Relaxed structures: HfTiO4

In HfTiO4, every Ti atom was replaced by Si or Zr. Each began in the structure of HfTiO4, and the atoms and the lattice relaxed within its symmetry.

HfTiO4 (C2/m), relaxed in PBE:
{"group": "C2/m", "cell": {"a": 10.912, "b": 3.914, "c": 7.812, "beta": 111.04}, "sites": [["Hf", "4i", 0.134, 0, 0.6917], ["O", "4i", 0.0772, 0, 0.4085], ["O", "4i", 0.0802, 0, 0.9205], ["O", "4i", 0.1548, 0.5, 0.2037], ["O", "4i", 0.1878, 0.5, 0.7177], ["Ti", "4i", 0.1156, 0, 0.1841]]}

HfSiO4 (C2/m), relaxed in PBE:
{"group": "C2/m", "cell": {"a": 10.49, "b": 3.781, "c": 7.429, "beta": 110.98}, "sites": [["Hf", "4i", 0.1477, 0, 0.695], ["O", "4i", 0.0759, 0, 0.4], ["O", "4i", 0.0801, 0, 0.9277], ["O", "4i", 0.1348, 0.5, 0.1957], ["O", "4i", 0.2175, 0.5, 0.7315], ["Si", "4i", 0.1015, 0, 0.1782]]}

HfZrO4 (C2/m), relaxed in PBE:
{"group": "C2/m", "cell": {"a": 11.436, "b": 4.025, "c": 8.05, "beta": 110.61}, "sites": [["Hf", "4i", 0.1238, 0, 0.6873], ["O", "4i", 0.0763, 0, 0.9132], ["O", "4i", 0.0765, 0, 0.4133], ["O", "4i", 0.1712, 0.5, 0.7109], ["O", "4i", 0.1759, 0.5, 0.2127], ["Zr", "4i", 0.1262, 0, 0.1877]]}

HfSiO4 (C2/m), held on the lattice of HfTiO4, relaxed in PBE:
{"group": "C2/m", "cell": {"a": 10.912, "b": 3.914, "c": 7.812, "beta": 111.04}, "sites": [["Hf", "4i", 0.1474, 0, 0.693], ["O", "4i", 0.0738, 0, 0.922], ["O", "4i", 0.0749, 0, 0.4002], ["O", "4i", 0.1425, 0.5, 0.199], ["O", "4i", 0.2188, 0.5, 0.7332], ["Si", "4i", 0.1018, 0, 0.1795]]}
